Relaxed structures from a DFT study of Zr on Hf's site in HfO2 (P21/c)

They can include metastable forms and reference structures, such as a clean host or a free molecule. Learned potentials proposed many of the starting structures, and made any amorphous part.

A periodic cell (Hf23O48Zr), relaxed in r2SCAN:
72
Lattice="5.9776 -5.1817 -5.2301 5.9776 5.1817 -5.2301 3.3847 0 10.4407" pbc="T T T"
O 8.475 0.867 -7.037
Hf 10.195 -0.217 -6.76
Hf 7.303 -2.802 -6.321
Hf 7.304 2.372 -6.317
O 9.027 -1.722 -6.043
O 10.845 1.254 -5.349
O 6.223 -1.254 -5.113
O 11.338 -1.253 -5.117
O 6.212 3.916 -5.122
O 8.048 -3.443 -4.427
O 8.043 1.727 -4.423
Hf 9.77 -2.367 -4.149
Hf 9.77 2.803 -4.149
Hf 6.873 0.217 -3.705
Hf 11.985 0.218 -3.709
O 8.594 -0.865 -3.429
O 5.293 -3.837 -2.725
O 5.3 1.329 -2.735
O 10.413 1.336 -2.739
O 5.79 -1.334 -2.501
O 10.904 -1.333 -2.506
O 5.775 3.833 -2.493
O 7.618 -4.31 -1.797
O 2.498 0.868 -1.803
O 7.612 0.867 -1.811
O 12.724 0.867 -1.817
Hf 4.218 -0.216 -1.529
Hf 9.332 -0.215 -1.535
Hf 14.442 -0.217 -1.545
Hf 6.439 -2.805 -1.09
Hf 6.438 2.371 -1.092
O 3.045 -1.724 -0.809
O 8.16 -1.723 -0.817
O 8.16 3.456 -0.816
O 4.869 1.256 -0.122
O 9.981 1.257 -0.127
O 5.358 -1.255 0.111
O 10.469 -1.254 0.105
O 7.175 -3.451 0.805
O 7.177 1.726 0.804
O 12.292 1.727 0.795
Hf 8.899 -2.372 1.076
Hf 8.899 2.807 1.076
Zr 0.896 0.218 1.518
Hf 6.006 0.216 1.522
Hf 11.121 0.218 1.511
O 2.625 -0.871 1.809
O 7.728 -0.864 1.796
O 12.84 -0.864 1.785
O 7.727 4.316 1.794
O 9.55 -3.846 2.481
O 4.437 1.338 2.49
O 9.549 1.335 2.483
O 4.932 -1.336 2.725
O 10.039 -1.335 2.717
O 10.038 3.845 2.716
O 6.747 0.867 3.414
Hf 3.355 -0.219 3.698
Hf 8.466 -0.215 3.687
Hf 5.576 -2.807 4.132
Hf 5.572 2.374 4.131
O 7.294 -1.721 4.408
O 7.29 3.457 4.405
O 9.112 -3.916 5.085
O 4.003 1.255 5.103
O 9.117 1.254 5.096
O 4.492 -1.255 5.335
O 6.312 1.724 6.025
Hf 8.035 -2.37 6.3
Hf 8.031 2.804 6.3
Hf 5.141 0.216 6.744
O 6.861 -0.867 7.02

A periodic cell (Hf23O48Zr, charge +2), relaxed in r2SCAN:
72
Lattice="5.9776 -5.1817 -5.2301 5.9776 5.1817 -5.2301 3.3847 0 10.4407" pbc="T T T"
O 8.449 0.823 -7.028
Hf 10.131 -0.253 -6.714
Hf 7.295 2.353 -6.337
O 8.953 -1.835 -5.907
O 10.82 1.267 -5.352
O 6.259 -1.29 -5.132
O 11.316 -1.247 -5.112
O 6.171 3.857 -5.147
O 8.021 1.739 -4.439
Hf 9.739 2.786 -4.164
Hf 9.848 -2.332 -4.056
Hf 6.878 0.216 -3.717
Hf 12.004 0.234 -3.738
O 7.945 -3.398 -3.49
O 8.638 -0.805 -3.447
O 10.451 1.346 -2.75
O 5.305 -3.888 -2.679
O 5.288 1.331 -2.722
O 5.764 -1.306 -2.527
O 10.922 -1.325 -2.507
O 5.764 3.84 -2.478
O 7.866 -3.979 -2.104
O 12.799 0.933 -1.899
O 2.448 0.876 -1.751
O 7.63 0.92 -1.847
Hf 14.44 -0.238 -1.576
Hf 4.175 -0.19 -1.532
Hf 9.327 -0.182 -1.547
Hf 6.353 -2.717 -1.104
Hf 6.439 2.359 -1.088
O 3.032 -1.733 -0.822
O 8.098 -1.641 -0.824
O 8.114 3.571 -0.819
O 4.846 1.267 -0.098
O 10.011 1.273 -0.146
O 5.346 -1.263 0.09
O 10.451 -1.261 0.08
O 7.251 -3.592 0.584
O 7.21 1.697 0.755
O 12.366 1.656 0.76
Hf 8.878 -2.377 0.993
Hf 8.903 2.81 1.056
Zr 0.774 0.035 1.506
Hf 6.034 0.215 1.499
Hf 11.128 0.212 1.484
O 2.602 -0.858 1.804
O 7.683 -0.944 1.809
O 7.704 4.267 1.819
O 12.804 -0.94 1.859
O 9.529 -3.839 2.428
O 4.496 1.331 2.491
O 9.559 1.328 2.453
O 4.937 -1.336 2.715
O 10.014 -1.325 2.653
O 10.029 3.843 2.702
O 6.779 0.886 3.383
Hf 3.462 -0.256 3.675
Hf 8.452 -0.211 3.672
Hf 10.604 -2.729 3.973
Hf 5.614 -2.823 4.123
Hf 5.585 2.371 4.128
O 7.316 -1.717 4.44
O 7.255 3.497 4.437
O 9.295 -3.932 5.102
O 4.016 1.233 5.068
O 9.104 1.228 5.092
O 4.513 -1.274 5.319
O 6.301 1.689 6.016
Hf 8.052 -2.367 6.31
Hf 7.987 2.751 6.297
Hf 5.126 0.191 6.739
O 6.842 -0.885 7.03

A periodic cell (Hf23O48Zr, charge -2), relaxed in r2SCAN:
72
Lattice="5.9776 -5.1817 -5.2301 5.9776 5.1817 -5.2301 3.3847 0 10.4407" pbc="T T T"
O 8.407 0.819 -6.993
Hf 10.226 -0.208 -6.759
Hf 7.329 -2.804 -6.319
Hf 7.296 2.384 -6.31
O 9.047 -1.737 -6.07
O 10.836 1.265 -5.295
O 6.201 3.927 -5.152
O 6.275 -1.242 -5.135
O 11.374 -1.239 -5.125
O 8.145 -3.448 -4.502
O 8.016 1.77 -4.392
Hf 9.774 -2.362 -4.183
Hf 4.742 -2.403 -4.115
Hf 9.762 2.831 -4.134
Hf 6.876 0.216 -3.711
Hf 11.988 0.242 -3.714
Zr 6.805 -4.841 -3.641
O 8.618 -0.834 -3.449
O 5.305 1.343 -2.748
O 10.418 1.351 -2.716
O 5.042 -3.821 -2.599
O 10.917 -1.317 -2.502
O 5.785 -1.25 -2.487
O 5.795 3.808 -2.509
O 2.502 0.86 -1.831
O 7.621 0.863 -1.808
O 12.74 0.876 -1.823
O 7.585 -4.355 -1.738
Hf 4.215 -0.219 -1.528
Hf 9.342 -0.213 -1.538
Hf 14.47 -0.216 -1.544
Hf 6.409 -2.8 -1.148
Hf 6.441 2.378 -1.112
O 3.046 -1.737 -0.811
O 8.171 -1.73 -0.842
O 8.176 3.441 -0.827
O 4.905 1.262 -0.143
O 9.989 1.259 -0.124
O 5.358 -1.245 0.109
O 10.475 -1.247 0.102
O 7.187 -3.445 0.802
O 7.189 1.73 0.803
O 12.308 1.716 0.795
Hf 8.899 -2.378 1.057
Hf 8.903 2.818 1.066
Hf 6.006 0.223 1.513
Hf 11.135 0.23 1.529
O 7.735 -0.856 1.778
O 12.847 -0.858 1.778
O 2.663 -0.819 1.796
O 7.736 4.32 1.786
O 9.564 -3.854 2.455
O 9.531 1.349 2.477
O 4.449 1.351 2.487
O 4.969 -1.336 2.729
O 10.031 -1.343 2.699
O 10.059 3.849 2.696
O 6.754 0.871 3.409
Hf 3.353 -0.213 3.665
Hf 8.479 -0.222 3.684
Hf 5.579 2.385 4.124
Hf 5.607 -2.804 4.151
O 7.322 -1.717 4.406
O 7.283 3.47 4.394
O 9.092 -3.897 5.044
O 4.016 1.263 5.086
O 9.111 1.251 5.092
O 4.504 -1.252 5.325
O 6.319 1.741 6.016
Hf 8.057 2.829 6.296
Hf 5.173 0.214 6.726
O 6.885 -0.859 7.008

A periodic cell (Hf23O48Zr, charge -1, atomic moments summing to 0.8 μB), relaxed in r2SCAN:
72
Lattice="5.9776 -5.1817 -5.2301 5.9776 5.1817 -5.2301 3.3847 0 10.4407" pbc="T T T"
O 8.445 0.844 -7.014
Hf 10.214 -0.206 -6.763
Hf 7.321 -2.805 -6.319
Hf 7.299 2.381 -6.314
O 9.039 -1.726 -6.059
O 10.842 1.256 -5.319
O 6.21 3.908 -5.151
O 6.242 -1.25 -5.119
O 11.354 -1.247 -5.118
O 8.086 -3.423 -4.459
O 8.027 1.75 -4.407
Hf 9.764 -2.366 -4.167
Hf 9.764 2.82 -4.139
Zr 6.836 -4.926 -3.689
Hf 6.877 0.219 -3.709
Hf 11.982 0.224 -3.705
O 8.609 -0.842 -3.437
O 5.179 -3.821 -2.659
O 5.302 1.327 -2.742
O 10.415 1.344 -2.725
O 5.793 -1.314 -2.495
O 10.909 -1.324 -2.499
O 5.772 3.809 -2.491
O 7.598 -4.322 -1.771
O 2.5 0.857 -1.814
O 7.614 0.863 -1.807
O 12.73 0.87 -1.816
Hf 4.22 -0.219 -1.531
Hf 9.333 -0.214 -1.535
Hf 14.456 -0.217 -1.541
Hf 6.424 -2.808 -1.097
Hf 6.436 2.373 -1.099
O 3.056 -1.736 -0.816
O 8.164 -1.728 -0.824
O 8.163 3.453 -0.82
O 4.883 1.256 -0.132
O 9.984 1.258 -0.125
O 5.366 -1.251 0.111
O 10.47 -1.251 0.107
O 7.177 -3.446 0.812
O 7.182 1.727 0.804
O 12.294 1.728 0.799
Hf 8.9 -2.374 1.071
Hf 8.9 2.813 1.071
Hf 6.004 0.221 1.52
Hf 11.127 0.223 1.523
O 7.731 -0.861 1.791
O 12.843 -0.857 1.78
O 2.656 -0.85 1.802
O 7.729 4.318 1.794
O 9.559 -3.849 2.467
O 4.442 1.346 2.49
O 9.54 1.343 2.481
O 4.956 -1.333 2.73
O 10.036 -1.335 2.712
O 10.049 3.85 2.701
O 6.751 0.87 3.414
Hf 3.351 -0.215 3.678
Hf 8.473 -0.218 3.688
Hf 5.586 -2.806 4.14
Hf 5.574 2.379 4.129
O 7.304 -1.72 4.408
O 7.285 3.462 4.403
O 9.101 -3.903 5.059
O 4.008 1.258 5.095
O 9.114 1.25 5.094
O 4.495 -1.253 5.328
O 6.313 1.735 6.025
Hf 8.068 -2.384 6.307
Hf 8.043 2.818 6.297
Hf 5.154 0.215 6.734
O 6.876 -0.861 7.01

A periodic cell (Hf47O96Zr), relaxed in r2SCAN:
144
Lattice="-4.249 10.3634 -5.2171 -4.249 -10.3634 -5.2171 -6.8419 0 10.4537" pbc="T T T"
Zr -7.604 0.218 -8.917
O -8.712 -1.349 -7.695
O -6.858 -4.307 -7.024
O -6.852 0.877 -6.999
Hf -10.264 -0.217 -6.727
Hf -8.038 -2.81 -6.299
Hf -8.041 2.376 -6.291
O -6.322 -1.718 -6.019
O -6.325 3.469 -6.013
O -4.496 -9.098 -5.349
O -4.487 -3.922 -5.336
O -9.605 1.254 -5.319
O -4.485 1.259 -5.331
O -4.491 6.433 -5.335
O -9.125 -1.258 -5.088
O -7.292 -3.465 -4.409
O -7.295 1.723 -4.4
O -7.295 6.899 -4.41
Hf -5.579 -7.551 -4.131
Hf -10.689 -2.374 -4.119
Hf -5.577 -2.374 -4.131
Hf -5.577 2.808 -4.127
Hf -5.584 7.984 -4.129
Hf -8.47 -4.964 -3.688
Hf -3.353 -4.964 -3.693
Hf -8.47 0.217 -3.684
Hf -3.356 0.22 -3.694
Hf -8.471 5.398 -3.688
Hf -3.355 5.397 -3.695
O -6.754 -6.052 -3.407
O -11.865 -0.873 -3.398
O -6.753 -0.871 -3.407
O -6.755 4.311 -3.407
O -4.938 -9.019 -2.707
O -10.034 -3.848 -2.715
O -4.922 -3.846 -2.723
O -10.036 1.333 -2.712
O -4.923 1.334 -2.722
O -4.924 6.506 -2.726
O -4.44 -6.511 -2.488
O -9.555 -1.334 -2.479
O -4.444 -1.333 -2.491
O -9.553 3.846 -2.483
O -4.442 3.845 -2.489
O -7.726 -4.311 -1.797
O -2.609 -4.306 -1.805
O -12.839 0.869 -1.788
O -7.726 0.869 -1.794
O -2.61 0.875 -1.808
O -7.725 6.054 -1.797
Hf -6.009 -5.399 -1.518
Hf -11.121 -0.219 -1.508
Hf -6.008 -0.217 -1.518
Hf -6.009 4.964 -1.519
Hf -8.898 -2.807 -1.076
Hf -3.79 -2.806 -1.085
Hf -8.899 2.372 -1.075
Hf -3.786 2.375 -1.083
Hf -8.9 7.556 -1.075
O -7.187 -6.899 -0.793
O -12.301 -1.718 -0.786
O -7.187 -1.716 -0.795
O -2.085 -1.711 -0.802
O -7.187 3.464 -0.796
O -2.076 3.471 -0.801
O -7.192 8.649 -0.788
O -10.465 -3.924 -0.104
O -5.356 -3.925 -0.113
O -10.465 1.256 -0.103
O -5.354 1.258 -0.113
O -10.464 6.439 -0.104
O -5.355 6.44 -0.113
O -9.985 -6.439 0.13
O -4.876 -6.439 0.125
O -9.986 -1.259 0.132
O -4.876 -1.256 0.123
O -9.98 3.926 0.131
O -4.875 3.925 0.122
O -8.153 -8.648 0.814
O -13.269 -3.464 0.822
O -8.152 -3.464 0.813
O -13.261 1.739 0.815
O -8.153 1.716 0.814
O -3.041 1.718 0.806
O -8.152 6.898 0.814
Hf -6.441 -7.558 1.096
Hf -11.547 -2.379 1.101
Hf -6.439 -2.373 1.094
Hf -11.544 2.814 1.1
Hf -6.44 2.807 1.093
Hf -9.328 -4.965 1.536
Hf -9.331 0.216 1.539
Hf -4.219 0.218 1.528
Hf -9.328 5.4 1.538
O -7.613 -6.052 1.814
O -12.711 -0.876 1.831
O -7.612 -0.87 1.815
O -2.505 -0.869 1.81
O -12.727 4.311 1.822
O -7.613 4.31 1.816
O -10.896 -3.849 2.506
O -5.785 -3.847 2.501
O -10.895 1.335 2.509
O -5.786 1.334 2.499
O -10.896 6.516 2.508
O -10.416 -6.515 2.74
O -10.405 -1.335 2.744
O -5.305 -1.335 2.734
O -10.416 3.849 2.741
O -5.305 3.848 2.734
O -10.418 9.029 2.737
O -8.583 -4.309 3.424
O -8.586 0.871 3.428
O -3.483 0.869 3.422
O -8.584 6.053 3.427
Hf -11.986 -5.397 3.712
Hf -6.867 -5.397 3.705
Hf -11.978 -0.218 3.719
Hf -6.869 -0.217 3.706
Hf -11.988 4.962 3.713
Hf -6.869 4.963 3.707
Hf -9.76 -7.982 4.142
Hf -9.759 -2.808 4.147
Hf -9.763 2.374 4.148
Hf -4.651 2.374 4.141
Hf -9.767 7.553 4.148
O -8.042 -6.894 4.423
O -8.046 -1.717 4.429
O -8.048 3.463 4.428
O -6.216 1.257 5.11
O -5.736 -1.257 5.347
O -10.866 9.089 5.34
O -10.851 -6.437 5.352
O -10.85 -1.256 5.354
O -10.851 3.921 5.354
O -9.016 -3.464 6.037
O -9.016 1.716 6.036
Hf -7.301 -2.375 6.317
Hf -7.303 2.807 6.317
Hf -5.083 0.216 6.753
O -8.482 -0.872 7.038
O -8.481 4.307 7.041
O -6.645 1.335 7.718
Hf -7.74 -0.22 8.922

A periodic cell (Hf47O96Zr, charge +2), relaxed in r2SCAN:
144
Lattice="-4.249 10.3634 -5.2171 -4.249 -10.3634 -5.2171 -6.8419 0 10.4537" pbc="T T T"
Zr -7.709 0.036 -8.925
O -9.139 1.313 -7.88
O -8.69 -1.339 -7.683
O -6.603 1.194 -7.297
O -6.858 -4.291 -7.023
Hf -10.295 -0.217 -6.702
Hf -8.042 -2.817 -6.276
Hf -8.109 2.469 -6.273
O -6.359 -1.603 -6.019
O -6.366 3.527 -5.994
O -4.493 -3.928 -5.339
O -4.473 1.231 -5.348
O -9.62 1.272 -5.306
O -4.5 6.422 -5.326
O -9.13 -1.254 -5.087
O -7.222 1.594 -4.576
O -7.274 -3.464 -4.429
O -7.317 6.865 -4.416
Hf -5.578 2.8 -4.152
Hf -5.56 -7.549 -4.114
Hf -10.694 -2.366 -4.108
Hf -5.576 -2.36 -4.129
Hf -5.636 7.934 -4.135
Hf -8.472 -4.962 -3.694
Hf -3.342 -4.956 -3.693
Hf -8.466 0.208 -3.689
Hf -3.351 0.215 -3.689
Hf -8.489 5.381 -3.657
Hf -3.367 5.389 -3.695
O -6.753 -6.062 -3.413
O -11.871 -0.855 -3.378
O -6.767 -0.898 -3.382
O -6.788 4.247 -3.382
O -10.034 -3.844 -2.718
O -4.93 -3.834 -2.727
O -10.039 1.327 -2.698
O -4.909 1.337 -2.731
O -4.933 6.511 -2.716
O -4.457 -6.485 -2.494
O -9.556 -1.324 -2.475
O -4.44 -1.326 -2.498
O -9.578 3.835 -2.458
O -4.435 3.849 -2.491
O -7.728 -4.298 -1.809
O -2.616 -4.296 -1.813
O -7.696 0.912 -1.839
O -2.586 0.882 -1.81
O -7.72 6.049 -1.799
O -12.879 0.876 -1.703
Hf -6.037 -5.38 -1.521
Hf -11.132 -0.206 -1.492
Hf -6.004 -0.216 -1.518
Hf -6.008 4.947 -1.513
Hf -8.897 -2.791 -1.076
Hf -3.814 -2.811 -1.093
Hf -8.892 2.364 -1.068
Hf -3.774 2.377 -1.083
Hf -8.908 7.538 -1.073
O -7.192 -6.889 -0.771
O -12.309 -1.722 -0.784
O -7.187 -1.706 -0.78
O -2.099 -1.725 -0.803
O -2.034 3.45 -0.793
O -7.19 3.466 -0.777
O -7.198 8.638 -0.779
O -12.356 3.352 -0.645
O -10.467 -3.915 -0.109
O -5.369 -3.94 -0.103
O -10.489 1.269 -0.071
O -5.327 1.258 -0.112
O -10.472 6.42 -0.096
O -5.353 6.435 -0.105
O -4.872 -6.454 0.134
O -9.98 -6.427 0.12
O -9.989 -1.251 0.132
O -4.867 -1.263 0.124
O -4.858 3.92 0.121
O -9.984 3.922 0.152
O -8.171 -8.648 0.839
O -13.28 -3.461 0.82
O -8.148 -3.473 0.818
O -8.141 1.705 0.806
O -2.989 1.688 0.799
O -8.156 6.91 0.823
Hf -6.463 -7.572 1.117
Hf -11.553 -2.397 1.079
Hf -6.428 -2.385 1.101
Hf -6.426 2.805 1.095
Hf -11.449 2.848 1.201
Hf -9.325 -4.954 1.521
Hf -9.288 0.206 1.53
Hf -4.211 0.212 1.527
Hf -9.306 5.414 1.543
O -12.721 -0.863 1.827
O -7.596 -0.885 1.822
O -2.487 -0.881 1.827
O -13.355 1.782 1.783
O -7.605 4.308 1.815
O -12.681 4.363 1.819
O -7.657 -6.104 1.882
O -10.891 -3.852 2.502
O -5.816 -3.881 2.524
O -10.828 1.325 2.523
O -5.774 1.328 2.496
O -10.886 6.519 2.514
O -10.44 -6.501 2.699
O -5.286 -1.354 2.735
O -10.399 -1.347 2.743
O -5.291 3.847 2.729
O -10.418 9.029 2.744
O -10.397 3.846 2.753
O -8.564 0.853 3.436
O -3.476 0.877 3.427
O -8.575 6.047 3.428
O -8.608 -4.367 3.457
Hf -12.007 -5.377 3.707
Hf -6.9 -5.44 3.748
Hf -11.859 -0.264 3.706
Hf -6.851 -0.226 3.709
Hf -11.997 4.983 3.72
Hf -6.852 4.97 3.696
Hf -9.838 -7.911 4.017
Hf -4.657 2.377 4.145
Hf -9.761 7.532 4.138
Hf -9.737 -2.831 4.156
Hf -9.734 2.36 4.158
O -8.029 -1.742 4.421
O -8.037 3.463 4.417
O -11.146 -9.112 5.14
O -6.214 1.255 5.111
O -10.812 -6.459 5.349
O -10.831 -1.273 5.343
O -10.903 9.041 5.324
O -5.729 -1.26 5.354
O -10.862 3.905 5.352
O -9.02 -3.455 6.039
O -9.02 1.716 6.035
Hf -7.294 -2.383 6.316
Hf -7.319 2.815 6.285
Hf -5.091 0.203 6.764
O -8.475 -0.879 7.043
O -8.49 4.317 7.036
O -6.669 1.345 7.701
Hf -7.749 -0.242 8.907

A periodic cell (Hf47O96Zr, charge -2), relaxed in r2SCAN:
144
Lattice="-4.249 10.3634 -5.2171 -4.249 -10.3634 -5.2171 -6.8419 0 10.4537" pbc="T T T"
Zr -7.665 0.319 -8.849
O -8.707 -1.392 -7.698
O -6.861 -4.324 -7.017
O -6.892 0.829 -6.952
Hf -10.245 -0.229 -6.725
Hf -8.039 -2.818 -6.301
Hf -8.068 2.376 -6.347
O -6.319 -1.738 -6.019
O -6.32 3.456 -6.033
O -4.515 -9.084 -5.373
O -4.492 -3.926 -5.331
O -9.622 1.252 -5.273
O -4.487 1.256 -5.331
O -4.493 6.425 -5.335
O -9.115 -1.264 -5.079
O -7.293 -3.462 -4.399
O -7.296 1.724 -4.406
O -7.295 6.901 -4.409
Hf -5.495 -7.588 -4.1
Hf -10.688 -2.377 -4.121
Hf -5.578 -2.37 -4.129
Hf -5.587 2.797 -4.139
Hf -5.566 7.997 -4.129
Hf -8.45 -4.977 -3.682
Hf -3.354 -4.965 -3.692
Hf -8.469 0.229 -3.688
Hf -3.353 0.219 -3.691
Hf -8.466 5.398 -3.695
Hf -3.357 5.393 -3.69
O -6.742 -6.052 -3.402
O -11.855 -0.869 -3.404
O -6.747 -0.865 -3.408
O -6.747 4.312 -3.414
O -10.038 -3.85 -2.714
O -4.923 -3.826 -2.72
O -10.037 1.337 -2.699
O -4.921 1.333 -2.723
O -4.927 6.491 -2.729
O -5.172 -9.027 -2.593
O -4.439 -6.439 -2.479
O -9.551 -1.333 -2.475
O -4.434 -1.323 -2.488
O -9.542 3.847 -2.493
O -4.434 3.836 -2.487
O -7.733 -4.31 -1.79
O -2.605 -4.301 -1.804
O -12.829 0.864 -1.811
O -7.72 0.872 -1.794
O -2.606 0.869 -1.807
O -7.728 6.04 -1.794
Hf -6.014 -5.408 -1.518
Hf -11.122 -0.218 -1.505
Hf -6.001 -0.211 -1.517
Hf -5.998 4.959 -1.523
Hf -8.906 -2.806 -1.072
Hf -3.79 -2.805 -1.08
Hf -8.896 2.376 -1.076
Hf -3.759 2.371 -1.063
Hf -8.895 7.553 -1.071
O -7.193 -6.915 -0.793
O -12.297 -1.726 -0.789
O -7.185 -1.717 -0.799
O -2.095 -1.708 -0.798
O -7.174 3.458 -0.8
O -2.051 3.463 -0.795
O -7.195 8.616 -0.778
O -10.467 -3.928 -0.102
O -5.361 -3.92 -0.111
O -10.439 1.253 -0.11
O -5.355 1.261 -0.112
O -10.469 6.441 -0.104
O -5.356 6.43 -0.11
O -9.988 -6.435 0.128
O -4.884 -6.431 0.12
O -9.98 -1.256 0.132
O -4.877 -1.25 0.125
O -9.957 3.937 0.117
O -4.863 3.924 0.124
O -13.173 1.722 0.742
O -8.166 -8.631 0.825
O -13.281 -3.456 0.833
O -8.158 -3.454 0.818
O -8.152 1.727 0.82
O -3.028 1.7 0.808
O -8.161 6.896 0.827
Hf -6.435 -7.561 1.094
Hf -11.566 -2.351 1.112
Hf -6.437 -2.369 1.091
Hf -11.545 2.81 1.075
Hf -6.433 2.808 1.092
Hf -9.334 -4.961 1.538
Hf -9.34 0.224 1.54
Hf -4.207 0.225 1.541
Hf -9.335 5.399 1.544
O -7.606 -6.035 1.801
O -7.614 -0.862 1.808
O -2.513 -0.887 1.816
O -12.686 -0.843 1.827
O -12.717 4.324 1.811
O -7.612 4.313 1.816
O -10.901 -3.843 2.509
O -5.783 -3.849 2.494
O -10.902 1.348 2.518
O -5.81 1.336 2.497
O -10.901 6.523 2.509
O -10.407 -6.513 2.731
O -5.317 -1.35 2.733
O -10.38 -1.339 2.746
O -5.304 3.844 2.737
O -10.408 3.857 2.749
O -10.4 9.032 2.727
O -8.585 -4.306 3.425
O -8.588 0.87 3.43
O -8.592 6.051 3.437
O -3.544 0.813 3.458
Hf -11.98 -5.409 3.72
Hf -6.858 -5.39 3.693
Hf -11.996 -0.222 3.693
Hf -6.868 -0.218 3.699
Hf -11.992 4.956 3.71
Hf -6.872 4.968 3.706
Hf -9.77 2.373 4.147
Hf -4.651 2.363 4.14
Hf -9.74 -7.989 4.153
Hf -9.767 -2.807 4.15
Hf -9.777 7.567 4.16
O -8.013 -6.894 4.389
O -8.044 -1.718 4.425
O -8.045 3.459 4.426
O -6.225 1.256 5.111
O -10.799 -6.427 5.335
O -5.735 -1.257 5.342
O -10.873 9.094 5.323
O -10.849 -1.256 5.354
O -10.848 3.919 5.354
O -9.019 -3.451 6.04
O -9.017 1.721 6.039
Hf -7.302 -2.37 6.317
Hf -7.297 2.807 6.32
Hf -5.078 0.216 6.748
O -8.475 -0.869 7.039
O -8.475 4.308 7.038
O -6.639 1.333 7.714
Hf -7.72 -0.224 8.942

A periodic cell (Hf47O96Zr, charge -1, atomic moments summing to 0.8 μB), relaxed in r2SCAN:
144
Lattice="-4.249 10.3634 -5.2171 -4.249 -10.3634 -5.2171 -6.8419 0 10.4537" pbc="T T T"
Zr -7.638 0.254 -8.892
O -8.713 -1.378 -7.694
O -6.862 -4.319 -7.018
O -6.876 0.86 -6.982
Hf -10.25 -0.217 -6.732
Hf -8.04 -2.814 -6.299
Hf -8.051 2.372 -6.305
O -6.321 -1.728 -6.02
O -6.317 3.459 -6.024
O -4.506 -9.087 -5.364
O -4.491 -3.924 -5.334
O -9.612 1.252 -5.295
O -4.487 1.257 -5.332
O -4.493 6.428 -5.334
O -9.118 -1.26 -5.082
O -7.294 -3.46 -4.402
O -7.299 1.729 -4.397
O -7.299 6.903 -4.407
Hf -5.547 -7.568 -4.123
Hf -10.688 -2.375 -4.122
Hf -5.577 -2.372 -4.132
Hf -5.577 2.803 -4.133
Hf -5.573 7.993 -4.131
Hf -8.461 -4.968 -3.685
Hf -3.351 -4.965 -3.694
Hf -8.47 0.22 -3.683
Hf -3.352 0.218 -3.693
Hf -8.467 5.399 -3.69
Hf -3.352 5.395 -3.696
O -6.744 -6.049 -3.41
O -11.856 -0.866 -3.404
O -6.747 -0.865 -3.41
O -6.747 4.314 -3.414
O -10.035 -3.848 -2.714
O -4.923 -3.842 -2.723
O -10.036 1.338 -2.706
O -4.923 1.332 -2.723
O -4.923 6.497 -2.728
O -5.05 -9.013 -2.646
O -4.432 -6.493 -2.487
O -9.55 -1.334 -2.478
O -4.438 -1.332 -2.491
O -9.544 3.847 -2.488
O -4.435 3.841 -2.49
O -7.728 -4.315 -1.792
O -2.61 -4.311 -1.8
O -12.833 0.863 -1.797
O -7.724 0.867 -1.79
O -2.614 0.866 -1.803
O -7.726 6.044 -1.794
Hf -6.007 -5.401 -1.521
Hf -11.118 -0.218 -1.507
Hf -6.005 -0.216 -1.518
Hf -6.002 4.961 -1.522
Hf -8.902 -2.808 -1.074
Hf -3.788 -2.807 -1.082
Hf -8.896 2.375 -1.075
Hf -3.776 2.372 -1.076
Hf -8.896 7.555 -1.073
O -7.181 -6.909 -0.799
O -12.291 -1.726 -0.793
O -7.18 -1.724 -0.802
O -2.086 -1.718 -0.806
O -7.175 3.457 -0.801
O -2.064 3.463 -0.805
O -7.189 8.63 -0.788
O -10.464 -3.931 -0.106
O -5.358 -3.926 -0.112
O -10.451 1.255 -0.108
O -5.355 1.257 -0.112
O -10.468 6.441 -0.103
O -5.357 6.433 -0.11
O -9.982 -6.437 0.128
O -4.874 -6.435 0.121
O -9.975 -1.256 0.129
O -4.874 -1.254 0.121
O -9.965 3.936 0.121
O -4.866 3.926 0.123
O -8.16 -8.634 0.821
O -13.279 -3.453 0.83
O -8.157 -3.456 0.817
O -13.222 1.747 0.778
O -8.155 1.726 0.82
O -3.042 1.718 0.81
O -8.158 6.903 0.822
Hf -6.437 -7.556 1.095
Hf -11.553 -2.363 1.106
Hf -6.438 -2.371 1.09
Hf -11.548 2.812 1.084
Hf -6.436 2.808 1.091
Hf -9.332 -4.962 1.536
Hf -9.335 0.219 1.539
Hf -4.214 0.219 1.534
Hf -9.333 5.4 1.542
O -7.606 -6.04 1.804
O -12.686 -0.857 1.825
O -7.61 -0.864 1.809
O -2.507 -0.871 1.805
O -12.718 4.328 1.816
O -7.61 4.315 1.811
O -10.897 -3.845 2.51
O -5.782 -3.843 2.496
O -10.896 1.342 2.514
O -5.796 1.337 2.498
O -10.901 6.521 2.507
O -10.411 -6.512 2.734
O -10.387 -1.337 2.747
O -5.307 -1.341 2.733
O -5.301 3.846 2.733
O -10.409 3.853 2.746
O -10.406 9.031 2.727
O -8.585 -4.309 3.426
O -3.508 0.844 3.439
O -8.587 0.869 3.43
O -8.589 6.048 3.435
Hf -11.982 -5.402 3.713
Hf -6.859 -5.391 3.697
Hf -11.988 -0.22 3.702
Hf -6.869 -0.217 3.7
Hf -11.985 4.962 3.711
Hf -6.87 4.964 3.705
Hf -9.746 -7.985 4.147
Hf -9.762 -2.807 4.149
Hf -9.765 2.375 4.148
Hf -4.65 2.369 4.14
Hf -9.771 7.562 4.152
O -8.023 -6.892 4.401
O -8.041 -1.722 4.424
O -8.041 3.457 4.422
O -6.22 1.255 5.109
O -10.83 -6.431 5.346
O -5.732 -1.254 5.342
O -10.866 9.088 5.32
O -10.848 -1.258 5.354
O -10.847 3.921 5.353
O -9.02 -3.453 6.042
O -9.019 1.723 6.041
Hf -7.3 -2.37 6.316
Hf -7.298 2.807 6.315
Hf -5.079 0.217 6.75
O -8.475 -0.867 7.034
O -8.472 4.311 7.034
O -6.642 1.335 7.713
Hf -7.729 -0.219 8.933
